Relaxed structures: Bi2O2Se

Hydrostatic pressure was applied to Bi2O2Se. The atoms and the lattice relaxed at each pressure.

Bi2O2Se (I4/mmm), relaxed in mBEEF (VASP):
{"group": "I4/mmm", "cell": {"a": 3.89, "c": 12.317}, "sites": [["Bi", "4e", 0, 0, 0.3526], ["O", "4d", 0, 0.5, 0.25], ["Se", "2a", 0, 0, 0]]}

Bi2O2Se (I4/mmm), at 2.5 GPa, relaxed in PBEsol (VASP):
{"group": "I4/mmm", "cell": {"a": 3.847, "c": 11.99}, "sites": [["Bi", "4e", 0, 0, 0.3557], ["O", "4d", 0, 0.5, 0.25], ["Se", "2a", 0, 0, 0]]}

Bi2O2Se (I4/mmm), at 2.5 GPa, relaxed in mBEEF (VASP):
{"group": "I4/mmm", "cell": {"a": 3.861, "c": 12.143}, "sites": [["Bi", "4e", 0, 0, 0.3541], ["O", "4d", 0, 0.5, 0.25], ["Se", "2a", 0, 0, 0]]}

Bi2O2Se (I4/mmm), at 5 GPa, relaxed in PBEsol (VASP):
{"group": "I4/mmm", "cell": {"a": 3.822, "c": 11.856}, "sites": [["Bi", "4e", 0, 0, 0.3568], ["O", "4d", 0, 0.5, 0.25], ["Se", "2a", 0, 0, 0]]}

Bi2O2Se (I4/mmm), at 5 GPa, relaxed in mBEEF (VASP):
{"group": "I4/mmm", "cell": {"a": 3.835, "c": 11.994}, "sites": [["Bi", "4e", 0, 0, 0.3553], ["O", "4d", 0, 0.5, 0.25], ["Se", "2a", 0, 0, 0]]}

Bi2O2Se (I4/mmm), at 10 GPa, relaxed in PBEsol (VASP):
{"group": "I4/mmm", "cell": {"a": 3.781, "c": 11.63}, "sites": [["Bi", "4e", 0, 0, 0.3586], ["O", "4d", 0, 0.5, 0.25], ["Se", "2a", 0, 0, 0]]}

Bi2O2Se (I4/mmm), at 10 GPa, relaxed in mBEEF (VASP):
{"group": "I4/mmm", "cell": {"a": 3.791, "c": 11.742}, "sites": [["Bi", "4e", 0, 0, 0.3574], ["O", "4d", 0, 0.5, 0.25], ["Se", "2a", 0, 0, 0]]}
